Relaxed structures: C16H8N2

Hydrostatic pressure was applied to C16H8N2. The atoms and the lattice relaxed at each pressure.

C16H8N2 (P-1), relaxed in HSE06+D3 (VASP):
{"group": "P-1", "cell": {"a": 3.879, "b": 8.376, "c": 9.052, "alpha": 107.27, "beta": 101.92, "gamma": 90.37}, "sites": [["C", "2i", 0.0577, 0.61, 0.4173], ["C", "2i", 0.1195, 0.7217, 0.3326], ["C", "2i", 0.145, 0.5419, 0.666], ["C", "2i", 0.2043, 0.6549, 0.5809], ["C", "2i", 0.2918, 0.5871, 0.831], ["C", "2i", 0.4107, 0.8074, 0.6642], ["C", "2i", 0.4477, 0.1548, 0.1778], ["C", "2i", 0.4913, 0.7343, 0.9068], ["H", "2i", 0.2412, 0.503, 0.8959], ["H", "2i", 0.2866, 0.0387, 0.1176], ["H", "2i", 0.3969, 0.2322, 0.9672], ["H", "2i", 0.4577, 0.8943, 0.6015], ["N", "2i", 0.1716, 0.8119, 0.2632]]}

C16H8N2 (P-1), relaxed in rVV10 (our DFT code):
{"group": "P-1", "cell": {"a": 3.762, "b": 8.3, "c": 9.032, "alpha": 72.66, "beta": 78.15, "gamma": 89.05}, "sites": [["C", "2i", 0.0571, 0.613, 0.5829], ["C", "2i", 0.1192, 0.7268, 0.6671], ["C", "2i", 0.1474, 0.5408, 0.3324], ["C", "2i", 0.2057, 0.6569, 0.4175], ["C", "2i", 0.2957, 0.5852, 0.1664], ["C", "2i", 0.4124, 0.811, 0.3328], ["C", "2i", 0.4447, 0.1518, 0.827], ["C", "2i", 0.4957, 0.7347, 0.0887], ["H", "2i", 0.2459, 0.4989, 0.1017], ["H", "2i", 0.284, 0.0342, 0.8881], ["H", "2i", 0.3922, 0.2322, 0.0383], ["H", "2i", 0.4583, 0.9, 0.3953], ["N", "2i", 0.1725, 0.8189, 0.7366]]}

C16H8N2 (P-1), relaxed in r2SCAN+D3(BJ) (our DFT code):
{"group": "P-1", "cell": {"a": 3.763, "b": 8.303, "c": 9.014, "alpha": 72.32, "beta": 78.42, "gamma": 89.17}, "sites": [["C", "2i", 0.0587, 0.6112, 0.5827], ["C", "2i", 0.1226, 0.7232, 0.6671], ["C", "2i", 0.1467, 0.5415, 0.3331], ["C", "2i", 0.2067, 0.6559, 0.4181], ["C", "2i", 0.2949, 0.5862, 0.1678], ["C", "2i", 0.4135, 0.8092, 0.3341], ["C", "2i", 0.4446, 0.1531, 0.825], ["C", "2i", 0.4953, 0.7347, 0.0908], ["H", "2i", 0.2444, 0.5008, 0.1034], ["H", "2i", 0.2839, 0.0362, 0.8858], ["H", "2i", 0.3923, 0.232, 0.0355], ["H", "2i", 0.4602, 0.8968, 0.3967], ["N", "2i", 0.1775, 0.8136, 0.7366]]}

C16H8N2 (P-1), at 0.5 GPa, relaxed in HSE06+D3 (VASP):
{"group": "P-1", "cell": {"a": 3.788, "b": 8.259, "c": 8.968, "alpha": 72.9, "beta": 78.56, "gamma": 89.03}, "sites": [["C", "2i", 0.0539, 0.6131, 0.5824], ["C", "2i", 0.1119, 0.728, 0.6668], ["C", "2i", 0.1439, 0.54, 0.3335], ["C", "2i", 0.1994, 0.6562, 0.4183], ["C", "2i", 0.2891, 0.5834, 0.1679], ["C", "2i", 0.4022, 0.8097, 0.3344], ["C", "2i", 0.456, 0.1547, 0.824], ["C", "2i", 0.4852, 0.7316, 0.0915], ["H", "2i", 0.2399, 0.4972, 0.1031], ["H", "2i", 0.2956, 0.0384, 0.8844], ["H", "2i", 0.404, 0.236, 0.035], ["H", "2i", 0.447, 0.8987, 0.397], ["N", "2i", 0.1609, 0.8206, 0.7362]]}

C16H8N2 (P-1), at 0.5 GPa, relaxed in rVV10 (our DFT code):
{"group": "P-1", "cell": {"a": 3.705, "b": 8.201, "c": 8.964, "alpha": 72.67, "beta": 78.33, "gamma": 87.97}, "sites": [["C", "2i", 0.055, 0.6151, 0.5827], ["C", "2i", 0.1149, 0.7309, 0.6668], ["C", "2i", 0.1468, 0.5396, 0.3317], ["C", "2i", 0.2031, 0.6578, 0.4166], ["C", "2i", 0.2941, 0.5829, 0.1648], ["C", "2i", 0.4083, 0.8125, 0.3313], ["C", "2i", 0.448, 0.1517, 0.8291], ["C", "2i", 0.493, 0.7331, 0.0865], ["H", "2i", 0.2441, 0.4953, 0.1002], ["H", "2i", 0.2866, 0.0341, 0.8906], ["H", "2i", 0.3954, 0.2344, 0.0411], ["H", "2i", 0.4533, 0.903, 0.3937], ["N", "2i", 0.1665, 0.8247, 0.7363]]}

C16H8N2 (P-1), at 0.5 GPa, relaxed in r2SCAN+D3(BJ) (our DFT code):
{"group": "P-1", "cell": {"a": 3.694, "b": 8.188, "c": 8.935, "alpha": 72.58, "beta": 78.7, "gamma": 87.82}, "sites": [["C", "2i", 0.0543, 0.6142, 0.5826], ["C", "2i", 0.1142, 0.7293, 0.6668], ["C", "2i", 0.1457, 0.5396, 0.3325], ["C", "2i", 0.2013, 0.6571, 0.4174], ["C", "2i", 0.2923, 0.5824, 0.1666], ["C", "2i", 0.4041, 0.8111, 0.3329], ["C", "2i", 0.4537, 0.1533, 0.8267], ["C", "2i", 0.4888, 0.7319, 0.0891], ["H", "2i", 0.2436, 0.4951, 0.1022], ["H", "2i", 0.294, 0.0363, 0.8878], ["H", "2i", 0.3998, 0.2359, 0.0378], ["H", "2i", 0.4483, 0.9008, 0.3955], ["N", "2i", 0.1665, 0.8221, 0.7362]]}

C16H8N2 (P-1), at 1 GPa, relaxed in HSE06+D3 (VASP):
{"group": "P-1", "cell": {"a": 3.727, "b": 8.173, "c": 8.899, "alpha": 72.93, "beta": 78.65, "gamma": 88.23}, "sites": [["C", "2i", 0.0532, 0.6143, 0.5828], ["C", "2i", 0.1108, 0.7305, 0.6676], ["C", "2i", 0.1436, 0.5397, 0.3324], ["C", "2i", 0.1986, 0.6572, 0.4177], ["C", "2i", 0.2881, 0.5829, 0.1658], ["C", "2i", 0.4013, 0.8114, 0.3335], ["C", "2i", 0.4565, 0.1535, 0.8259], ["C", "2i", 0.4843, 0.7318, 0.089], ["H", "2i", 0.2382, 0.4959, 0.1006], ["H", "2i", 0.2949, 0.037, 0.8864], ["H", "2i", 0.4051, 0.2358, 0.0382], ["H", "2i", 0.4462, 0.9012, 0.3966], ["N", "2i", 0.1598, 0.8242, 0.7373]]}

C16H8N2 (P-1), at 1 GPa, relaxed in rVV10 (our DFT code):
{"group": "P-1", "cell": {"a": 3.654, "b": 8.135, "c": 8.905, "alpha": 72.83, "beta": 78.61, "gamma": 87.21}, "sites": [["C", "2i", 0.0528, 0.6168, 0.5828], ["C", "2i", 0.111, 0.7343, 0.6669], ["C", "2i", 0.146, 0.5387, 0.3312], ["C", "2i", 0.2001, 0.6586, 0.4163], ["C", "2i", 0.2918, 0.581, 0.1638], ["C", "2i", 0.4033, 0.8137, 0.3307], ["C", "2i", 0.453, 0.1516, 0.8301], ["C", "2i", 0.4888, 0.7318, 0.0853], ["H", "2i", 0.2424, 0.4924, 0.099], ["H", "2i", 0.2915, 0.034, 0.8917], ["H", "2i", 0.4005, 0.2362, 0.0428], ["H", "2i", 0.4474, 0.9054, 0.3934], ["N", "2i", 0.1616, 0.8294, 0.7367]]}

C16H8N2 (P-1), at 1 GPa, relaxed in r2SCAN+D3(BJ) (our DFT code):
{"group": "P-1", "cell": {"a": 3.64, "b": 8.118, "c": 8.88, "alpha": 72.73, "beta": 78.79, "gamma": 87.08}, "sites": [["C", "2i", 0.0525, 0.6157, 0.5828], ["C", "2i", 0.1114, 0.7321, 0.6672], ["C", "2i", 0.1455, 0.5389, 0.3318], ["C", "2i", 0.1993, 0.6579, 0.4169], ["C", "2i", 0.2913, 0.5811, 0.1652], ["C", "2i", 0.4007, 0.8127, 0.3322], ["C", "2i", 0.4567, 0.1525, 0.828], ["C", "2i", 0.4867, 0.7313, 0.0875], ["H", "2i", 0.2429, 0.4928, 0.1006], ["H", "2i", 0.2966, 0.0353, 0.8892], ["H", "2i", 0.4022, 0.2368, 0.0399], ["H", "2i", 0.444, 0.9034, 0.3951], ["N", "2i", 0.1635, 0.826, 0.7368]]}

C16H8N2 (P-1), at 1.5 GPa, relaxed in HSE06+D3 (VASP):
{"group": "P-1", "cell": {"a": 3.676, "b": 8.114, "c": 8.852, "alpha": 72.88, "beta": 78.7, "gamma": 87.65}, "sites": [["C", "2i", 0.0525, 0.6153, 0.5828], ["C", "2i", 0.1101, 0.7325, 0.6676], ["C", "2i", 0.1438, 0.5394, 0.3317], ["C", "2i", 0.198, 0.658, 0.417], ["C", "2i", 0.2883, 0.5822, 0.1644], ["C", "2i", 0.4008, 0.8128, 0.3322], ["C", "2i", 0.4559, 0.1526, 0.8277], ["C", "2i", 0.485, 0.7318, 0.0871], ["H", "2i", 0.2381, 0.4945, 0.0991], ["H", "2i", 0.2933, 0.0358, 0.8886], ["H", "2i", 0.4041, 0.2359, 0.0408], ["H", "2i", 0.4454, 0.9035, 0.3954], ["N", "2i", 0.1595, 0.827, 0.7373]]}

C16H8N2 (P-1), at 1.5 GPa, relaxed in rVV10 (our DFT code):
{"group": "P-1", "cell": {"a": 3.612, "b": 8.083, "c": 8.861, "alpha": 72.86, "beta": 78.75, "gamma": 86.68}, "sites": [["C", "2i", 0.0516, 0.6178, 0.5829], ["C", "2i", 0.1091, 0.7363, 0.6672], ["C", "2i", 0.146, 0.5382, 0.3307], ["C", "2i", 0.1988, 0.6593, 0.4159], ["C", "2i", 0.2914, 0.5802, 0.1628], ["C", "2i", 0.4015, 0.8149, 0.3301], ["C", "2i", 0.4542, 0.1511, 0.8312], ["C", "2i", 0.488, 0.7315, 0.084], ["H", "2i", 0.2418, 0.4909, 0.0978], ["H", "2i", 0.2918, 0.0334, 0.8928], ["H", "2i", 0.4014, 0.2366, 0.0445], ["H", "2i", 0.4452, 0.9072, 0.393], ["N", "2i", 0.1597, 0.8321, 0.7371]]}

C16H8N2 (P-1), at 1.5 GPa, relaxed in r2SCAN+D3(BJ) (our DFT code):
{"group": "P-1", "cell": {"a": 3.597, "b": 8.063, "c": 8.835, "alpha": 72.77, "beta": 78.89, "gamma": 86.55}, "sites": [["C", "2i", 0.0512, 0.6167, 0.583], ["C", "2i", 0.1096, 0.7341, 0.6676], ["C", "2i", 0.1456, 0.5386, 0.3313], ["C", "2i", 0.1982, 0.6587, 0.4166], ["C", "2i", 0.2915, 0.5805, 0.1641], ["C", "2i", 0.3993, 0.814, 0.3316], ["C", "2i", 0.4572, 0.1517, 0.829], ["C", "2i", 0.4867, 0.7313, 0.0861], ["H", "2i", 0.2431, 0.4915, 0.0993], ["H", "2i", 0.2964, 0.0343, 0.8903], ["H", "2i", 0.4019, 0.2369, 0.0417], ["H", "2i", 0.442, 0.9055, 0.3948], ["N", "2i", 0.1616, 0.8286, 0.7375]]}

C16H8N2 (P-1), at 2 GPa, relaxed in HSE06+D3 (VASP):
{"group": "P-1", "cell": {"a": 3.633, "b": 8.062, "c": 8.808, "alpha": 72.8, "beta": 78.83, "gamma": 87.15}, "sites": [["C", "2i", 0.0517, 0.6162, 0.5829], ["C", "2i", 0.109, 0.7341, 0.6678], ["C", "2i", 0.1442, 0.5392, 0.3311], ["C", "2i", 0.1975, 0.6587, 0.4165], ["C", "2i", 0.2889, 0.5818, 0.1632], ["C", "2i", 0.4004, 0.8141, 0.3314], ["C", "2i", 0.4552, 0.1517, 0.829], ["C", "2i", 0.4859, 0.7319, 0.0856], ["H", "2i", 0.2385, 0.4935, 0.0977], ["H", "2i", 0.2916, 0.0347, 0.8901], ["H", "2i", 0.4027, 0.2358, 0.0427], ["H", "2i", 0.4447, 0.9054, 0.3948], ["N", "2i", 0.1585, 0.8292, 0.7378]]}

C16H8N2 (P-1), at 2 GPa, relaxed in rVV10 (our DFT code):
{"group": "P-1", "cell": {"a": 3.577, "b": 8.047, "c": 8.819, "alpha": 72.85, "beta": 78.93, "gamma": 86.32}, "sites": [["C", "2i", 0.0507, 0.6186, 0.5831], ["C", "2i", 0.1078, 0.7378, 0.6674], ["C", "2i", 0.1462, 0.538, 0.3302], ["C", "2i", 0.198, 0.6598, 0.4155], ["C", "2i", 0.2914, 0.5797, 0.1618], ["C", "2i", 0.4006, 0.8158, 0.3296], ["C", "2i", 0.4543, 0.1506, 0.8321], ["C", "2i", 0.4881, 0.7313, 0.0828], ["H", "2i", 0.2415, 0.4899, 0.0966], ["H", "2i", 0.291, 0.0328, 0.8938], ["H", "2i", 0.4013, 0.2368, 0.0461], ["H", "2i", 0.444, 0.9086, 0.3927], ["N", "2i", 0.1584, 0.8344, 0.7374]]}
